Crystal record: TaZr2S6 (P-3m1)

TaZr2S6 was built from TaSn2Se6 (P-3m1; itself made from SnSe2 by substitution) by replacing Sn by Zr, then replacing Se by S.

Method
r2SCAN+D3(BJ): meta-GGA DFT, gave the structure
HSE06+D3(BJ): hybrid DFT, relaxed for itself
rVV10: plane-wave DFT, relaxed for itself

Computing times, on virtual CPUs of a shared Intel Xeon server
Method | k-points | One run
r2SCAN+D3(BJ) | 10×10×2 | 2.1 min on 1 CPU
rVV10 | 10×10×2 | 86 s on 1 CPU
r2SCAN+rVV10 | 10×10×2 | 75 s on 1 CPU
HISS+SOC | 10×10×2 | 6.9 min on 16 CPUs
HSE06+D3(BJ) | 10×10×2 | 2.4 min on 4 CPUs
One run is the wall time to compute the 9-atom cell from scratch, at fixed geometry with those k-points, plus any analysis of its bands, orbitals and charges, which differs between methods.

The formation energy's elemental references include the S8 molecule. HSE06+D3(BJ): In tests on layered crystals, this functional made a layer's own lattice about 1% too small, and put the layers about 3% too close. HSE06+D3(BJ) tends to make a metal's bands too wide and its moments too large, so a GGA is often nearer to measurement. The density of states is a broadened average over interpolated bands, and can be 20% or more from the value at the Fermi level itself.

Structure
The crystal is trigonal (P-3m1). Its primitive cell in POSCAR format:
TaZr2S6
1.0
3.5679 0 0
-1.7839 3.0899 0
0 0 17.5713
S Zr Ta
6 2 1
Direct
0.6667 0.3333 0.247
0.3333 0.6667 0.0812
0.6667 0.3333 0.5835
0.3333 0.6667 0.4165
0.6667 0.3333 0.9188
0.3333 0.6667 0.753
0 0 0.3319
0 0 0.6681
0 0 0

Properties
Formation energy (eV/atom): r2SCAN+D3(BJ) gives −1.636, HSE06+D3(BJ) gives −1.615, rVV10 gives −1.483
Volume per atom (Å³): r2SCAN+D3(BJ) gives 21.52, HSE06+D3(BJ) gives 20.14, rVV10 gives 21.97
Density of states at E_F (states/eV per atom): r2SCAN+D3(BJ) gives 0.31, HSE06+D3(BJ) gives 0.24, rVV10 gives 0.34
Highest phonon at Γ (cm⁻¹): r2SCAN+D3(BJ) gives 372, rVV10 gives 349

It has no band gap in r2SCAN+D3(BJ), and the states at the Fermi level are mainly Ta d and Zr d. It has none in HISS+SOC or HSE06+D3(BJ) either.

Stability
At 0 K, r2SCAN+D3(BJ) finds no imaginary vibration at the zone centre.